Computed properties of Pd2IrPtGe4 (Pm)

Pd2IrPtGe4 was derived from PdNiGe2 (Pmn21; itself made from NiGe by substitution) by replacing 50% of the Ni by Pt in an ordered pattern, then replacing Ni by Ir.

How was it computed?
Structure relaxed by PBEsol in the program GPAW. Relaxed separately: the machine-learned potential MACE-MPA-0 and optB88-vdW (VASP).

Computing times, on virtual CPUs of a shared server
Method | k-points | One run
PBEsol (GPAW) | 11×7×7 | 3.8 min on 8 CPUs
optB88-vdW (VASP) | 11×7×7 | not given
SCAN (GPAW) | 11×7×7 | 17 min on 8 CPUs
MACE-MPA-0 | n/a | under 1 s on 1 CPU
One run is the wall time to compute the 8-atom cell from scratch, at fixed geometry with those k-points, plus any analysis of its bands, orbitals and charges, which differs between methods.

The density of states is a broadened average over interpolated bands, and can be 20% or more from the value at the Fermi level itself.

Where are the atoms?
The crystal is monoclinic, Pm (No. 6), with a = 5.656 Å, b = 3.620 Å, c = 6.153 Å, β = 90.1°. Its sites are Pt 1b (0.249, 1/2, 0.308); Ir 1a (0.753, 0, 0.809); Ge 1b (0.053, 1/2, 0.911), 1a (0.437, 0, 0.082), 1b (0.571, 1/2, 0.588), 1a (0.933, 0, 0.421); Pd 1a (0.255, 0, 0.691), 1b (0.748, 1/2, 0.192).

What does the calculation predict?
Formation energy (eV/atom): PBEsol gives −0.494, MACE-MPA-0 gives −0.440, optB88-vdW gives −0.411
Volume per atom (Å³): PBEsol gives 15.75, MACE-MPA-0 gives 16.40, optB88-vdW gives 16.68
Bulk modulus (GPa): MACE-MPA-0 gives 137
Density of states at E_F (states/eV per atom): PBEsol gives 0.29, optB88-vdW gives 0.32

It has no band gap in PBEsol.

What is known of its stability?
At 0 K, MACE-MPA-0 finds no imaginary vibration in a supercell of 64 atoms.